Relaxed structures: Ga3Al5As8

One point defect at a time was put into Ga3Al5As8: As-on-Ga antisite (site 2 of 3); As vacancy (site 5 of 8). The perfect cell has 64 atoms. Its lattice was held, and the atoms relaxed.

A neutral As-on-Ga antisite (site 2 of 3) in Ga3Al5As8 (Pm), 64-atom cell, relaxed in r2SCAN:
64
Lattice="-8.0259 -8.0337 -0.0001 -8.0259 8.0337 -0.0001 8.0258 0 -11.3355" pbc="T T T"
Ga 0.015 -4.029 -11.314
Al -4.032 0.012 -11.309
Ga 0.015 0.012 -11.314
Al 4.015 -0.002 -11.332
Al -4.011 4.019 -11.332
Al 3.994 4.005 -11.309
As 0.006 -6.039 -9.91
As -4.013 -2.008 -9.919
As 0.001 -2.008 -9.916
As 4.012 -2.008 -9.919
As -4.017 2.022 -9.913
As 0.006 2.022 -9.91
As 4.009 1.995 -9.913
As 0.003 6.025 -9.918
Ga -2.006 -6.027 -8.505
Al -6.016 -2.008 -8.496
Ga -2.006 -2.008 -8.501
Al 2.009 -2.008 -8.497
Al -6.016 2.009 -8.501
Ga -2.006 2.01 -8.505
Al 2.01 2.008 -8.501
Ga -2.005 6.025 -8.505
As -6.005 -4.024 -7.095
As -2.006 -4.019 -7.085
As -10.032 -0.001 -7.083
As -6.005 0.008 -7.095
As -2.006 0.002 -7.085
As 1.991 0.006 -7.094
As -6.035 4.011 -7.094
As -2.006 4.017 -7.083
Al -4.009 -4.015 -5.665
Al -0.004 -4.015 -5.666
Al -8.011 0.018 -5.692
Al -4.009 -0.002 -5.665
Al -0.004 -0.002 -5.666
Al 3.999 0.017 -5.688
Al -4.027 3.999 -5.688
Al 0.015 3.999 -5.692
As -4.016 -6.024 -4.25
As -7.89 -2.008 -4.347
As -3.999 -2.008 -4.251
As -0.012 -2.008 -4.255
As -8.023 2.009 -4.255
As -4.016 2.008 -4.25
As 0.003 2.008 -4.255
As -4.145 6.025 -4.336
Al -6.023 -6.026 -2.827
As -10.028 -2.008 -2.847
Al -5.99 -2.008 -2.825
Ga -2.002 -2.008 -2.837
Ga -10.028 2.036 -2.839
Al -6.023 2.009 -2.827
Ga -2.003 1.981 -2.839
Al -6.056 6.025 -2.822
As -6.017 -4.017 -1.414
As -14.047 0 -1.414
As -6.017 0 -1.414
As -2.01 -0.013 -1.417
As -10.035 4.03 -1.417
As -6.021 4.017 -1.413
As -10.036 -4.119 -1.34
As -10.036 0.102 -1.34
Ga -0.009 -0.002 -0.002
Ga -8.034 4.019 -0.002

A neutral As-on-Ga antisite (site 2 of 3) in Ga3Al5As8 (Pm), 64-atom cell, relaxed in PBEsol:
64
Lattice="-8.025 -8.0284 -0.0001 -8.025 8.0284 -0.0001 8.0249 0 -11.3139" pbc="T T T"
Ga 0.014 -4.024 -11.292
Al -4.031 0.01 -11.289
Ga 0.014 0.01 -11.292
Al 4.016 -0.002 -11.312
Al -4.009 4.016 -11.312
Al 3.994 4.004 -11.289
As 0.003 -6.035 -9.894
As -4.01 -2.007 -9.897
As -0.001 -2.007 -9.897
As 4.014 -2.007 -9.899
As -4.013 2.019 -9.894
As 0.003 2.02 -9.894
As 4.012 1.995 -9.894
As 0.001 6.021 -9.901
Ga -2.004 -6.022 -8.489
Al -6.016 -2.007 -8.481
Ga -2.005 -2.007 -8.483
Al 2.01 -2.007 -8.481
Al -6.015 2.008 -8.487
Ga -2.004 2.007 -8.489
Al 2.01 2.006 -8.487
Ga -2.004 6.021 -8.491
As -6.005 -4.021 -7.08
As -2.006 -4.016 -7.073
As -10.031 0 -7.075
As -6.005 0.007 -7.08
As -2.006 0.002 -7.073
As 1.991 0.006 -7.078
As -6.034 4.009 -7.079
As -2.006 4.014 -7.075
Al -4.009 -4.012 -5.653
Al -0.005 -4.012 -5.655
Al -8.014 0.019 -5.681
Al -4.009 -0.003 -5.653
Al -0.005 -0.003 -5.655
Al 4.002 0.019 -5.678
Al -4.023 3.995 -5.678
Al 0.011 3.995 -5.681
As -7.901 -2.007 -4.333
As -4.133 6.021 -4.323
As -4.012 -6.02 -4.239
As -3.998 -2.007 -4.24
As -0.013 -2.007 -4.245
As -8.025 2.008 -4.245
As -4.012 2.006 -4.239
As 0 2.006 -4.245
Al -6.023 -6.022 -2.822
As -10.027 -2.007 -2.843
Al -5.992 -2.007 -2.819
Ga -2.002 -2.007 -2.83
Ga -10.027 2.033 -2.833
Al -6.023 2.008 -2.822
Ga -2.002 1.981 -2.833
Al -6.052 6.021 -2.816
As -6.019 -4.015 -1.409
As -14.048 0.001 -1.408
As -6.019 0.001 -1.409
As -2.008 -0.012 -1.416
As -10.033 4.027 -1.416
As -6.023 4.014 -1.408
As -10.033 -4.109 -1.343
As -10.033 0.095 -1.343
Ga -0.011 -0.002 -0.002
Ga -8.036 4.016 -0.002

A neutral As vacancy (site 5 of 8) in Ga3Al5As8 (Pm), 64-atom cell, relaxed in r2SCAN:
63
Lattice="-8.0259 -8.0337 -0.0001 -8.0259 8.0337 -0.0001 8.0258 0 -11.3355" pbc="T T T"
Al -4.012 -4.007 -11.325
Ga -0.011 -4.038 -11.318
Ga -0.007 0 -11.333
Al 4.009 0 -11.314
Al -4.012 4.007 -11.325
Ga -0.011 4.038 -11.318
As 0.01 -6.083 -9.972
As -4.051 -1.957 -9.982
As -4.051 1.957 -9.982
As 0.01 6.083 -9.972
As -0.007 -2.011 -9.921
As 4.015 -2.016 -9.911
As -0.007 2.011 -9.921
As 4.015 2.016 -9.911
Ga -1.98 -6.03 -8.513
Al -6.037 -2.002 -8.524
Ga -2.032 -1.99 -8.524
Al 2.004 -2.006 -8.497
Al -6.037 2.002 -8.524
Ga -2.032 1.99 -8.524
Al 2.004 2.006 -8.497
Ga -1.98 6.03 -8.513
As -6.023 -4.016 -7.092
As -2.005 -4.005 -7.071
As -10.025 0 -7.081
As -6.022 0 -7.091
As -2.015 0 -7.078
As 2.004 0 -7.077
As -6.023 4.016 -7.092
As -2.005 4.005 -7.071
Al -4.03 -4.035 -5.654
Al -12.031 0 -5.664
Al -8.019 0 -5.666
Al -4.026 0 -5.663
Al -0.004 0 -5.655
Al -4.03 4.035 -5.654
Al -8.005 -4.054 -5.64
Al -8.005 4.054 -5.64
As -8.018 -2.023 -4.257
As -4.02 -2.021 -4.253
As -8.018 2.023 -4.257
As -4.02 2.021 -4.253
As -4.037 -6.057 -4.208
As 0.045 -1.959 -4.177
As 0.045 1.959 -4.177
As -4.037 6.057 -4.208
Al -6.021 -2.051 -2.824
Ga -10.019 -2.015 -2.839
Ga -2.017 -1.998 -2.828
Ga -10.019 2.015 -2.839
Ga -2.017 1.998 -2.828
Al -6.021 2.051 -2.824
Al -5.99 -6.229 -2.68
Al -5.99 6.229 -2.68
As -6.022 -4.1 -1.398
As -10.035 -4.02 -1.415
As -10.023 0 -1.441
As -6.019 0 -1.418
As -2.04 0 -1.422
As -10.035 4.02 -1.415
As -6.022 4.1 -1.398
Ga 0.152 0 -0.252
Al -12.125 0 -0.192

A neutral As vacancy (site 5 of 8) in Ga3Al5As8 (Pm), 64-atom cell, relaxed in PBEsol:
63
Lattice="-8.025 -8.0284 -0.0001 -8.025 8.0284 -0.0001 8.0249 0 -11.3139" pbc="T T T"
Al -4.012 -4.001 -11.304
Ga -0.01 -4.037 -11.298
Ga -0.009 0 -11.31
Al 4.009 0 -11.291
Al -4.012 4.001 -11.304
Ga -0.01 4.037 -11.298
As 0.014 -6.092 -9.971
As -4.049 -1.942 -9.976
As -4.049 1.942 -9.976
As 0.014 6.092 -9.971
As -0.009 -2.012 -9.904
As 4.02 -2.017 -9.89
As -0.009 2.012 -9.904
As 4.02 2.017 -9.89
Ga -1.972 -6.03 -8.499
Al -6.033 -2 -8.517
Ga -2.036 -1.987 -8.512
Al 2.004 -2.002 -8.481
Al -6.033 2 -8.517
Ga -2.036 1.987 -8.512
Al 2.004 2.002 -8.481
Ga -1.972 6.03 -8.499
As -6.023 -4.012 -7.082
As -2.003 -4.003 -7.061
As -10.023 0 -7.067
As -6.021 0 -7.081
As -2.014 0 -7.066
As 2.003 0 -7.06
As -6.023 4.012 -7.082
As -2.003 4.003 -7.061
Al -8.015 0 -5.654
Al -4.027 0 -5.653
Al -4.034 -4.044 -5.639
Al 0.025 -3.967 -5.624
Al -12.029 0 -5.645
Al -0.006 0 -5.638
Al -4.034 4.044 -5.639
Al 0.025 3.967 -5.624
As -4.053 -6.059 -4.18
As -8.02 -2.025 -4.249
As -4.015 -2.023 -4.246
As 0.06 -1.951 -4.152
As -8.02 2.025 -4.249
As -4.015 2.023 -4.246
As 0.06 1.951 -4.152
As -4.053 6.059 -4.18
Al -6.02 -2.062 -2.82
Ga -10.021 -2.012 -2.834
Ga -2.012 -2 -2.827
Ga -10.021 2.012 -2.834
Ga -2.012 2 -2.827
Al -6.02 2.062 -2.82
Al -5.992 -6.293 -2.619
Al -5.992 6.293 -2.619
As -6.024 -4.116 -1.396
As -10.032 -4.016 -1.415
As -10.024 0 -1.439
As -6.021 0 -1.418
As -2.037 0 -1.425
As -10.032 4.016 -1.415
As -6.024 4.116 -1.396
Ga 0.167 0 -0.287
Al -12.164 0 -0.24
